Relaxed structures: GeSi4

In GeSi4, every Ge atom was replaced by C or Sn. Each began in the structure of GeSi4, and the atoms and the lattice relaxed within its symmetry.

GeSi4 (started in R-3m), relaxed in RPBE (SIESTA):
{"group": "C2/m", "cell": {"a": 6.837, "b": 3.947, "c": 16.274, "beta": 98.05}, "sites": [["Ge", "4i", 0.0749, 0.5, 0.7249], ["Si", "4i", 0.0248, 0, 0.0743], ["Si", "4i", 0.1259, 0.5, 0.8777], ["Si", "4i", 0.1747, 0, 0.5242], ["Si", "4i", 0.224, 0, 0.6721]]}

CSi4 (R-3m), relaxed in PBEsol (VASP):
{"group": "R-3m", "cell": {"a": 3.491, "c": 44.733}, "sites": [["C", "6c", 0, 0, 0.4244], ["Si", "6c", 0, 0, 0.0258], ["Si", "6c", 0, 0, 0.1778], ["Si", "6c", 0, 0, 0.2301], ["Si", "6c", 0, 0, 0.3817]]}

CSi4 (started in R-3m), relaxed in RPBE (SIESTA):
{"group": "C2/m", "cell": {"a": 6.2, "b": 3.58, "c": 15.105, "beta": 97.88}, "sites": [["C", "4i", 0.0758, 0.5, 0.7277], ["Si", "4i", 0.0262, 0, 0.0785], ["Si", "4i", 0.119, 0.5, 0.8572], ["Si", "4i", 0.1772, 0, 0.5315], ["Si", "4i", 0.2299, 0, 0.6899]]}

SnSi4 (R-3m), relaxed in PBEsol (VASP):
{"group": "R-3m", "cell": {"a": 3.992, "c": 49.163}, "sites": [["Si", "6c", 0, 0, 0.1281], ["Si", "6c", 0, 0, 0.2784], ["Si", "6c", 0, 0, 0.326], ["Si", "6c", 0, 0, 0.476], ["Sn", "6c", 0, 0, 0.0754]]}

SnSi4 (R-3m), relaxed in RPBE (SIESTA):
{"group": "R-3m", "cell": {"a": 4.07, "c": 50.08}, "sites": [["Si", "6c", 0, 0, 0.0239], ["Si", "6c", 0, 0, 0.1741], ["Si", "6c", 0, 0, 0.2215], ["Si", "6c", 0, 0, 0.372], ["Sn", "6c", 0, 0, 0.4249]]}

SnSi4 (C2/m), held on the lattice of GeSi4, relaxed in PBEsol (VASP):
{"group": "C2/m", "cell": {"a": 6.709, "b": 3.875, "c": 15.953, "beta": 98.07}, "sites": [["Si", "4i", 0.0242, 0, 0.0724], ["Si", "4i", 0.1287, 0.5, 0.8865], ["Si", "4i", 0.1738, 0, 0.5213], ["Si", "4i", 0.2217, 0, 0.6648], ["Sn", "4i", 0.0763, 0.5, 0.7284]]}

SnSi4 (C2/m), held on the lattice of GeSi4, relaxed in RPBE (SIESTA):
{"group": "C2/m", "cell": {"a": 6.837, "b": 3.947, "c": 16.28, "beta": 98.04}, "sites": [["Si", "4i", 0.0242, 0, 0.0721], ["Si", "4i", 0.1284, 0.5, 0.8857], ["Si", "4i", 0.1738, 0, 0.5214], ["Si", "4i", 0.2217, 0, 0.6644], ["Sn", "4i", 0.0759, 0.5, 0.7271]]}
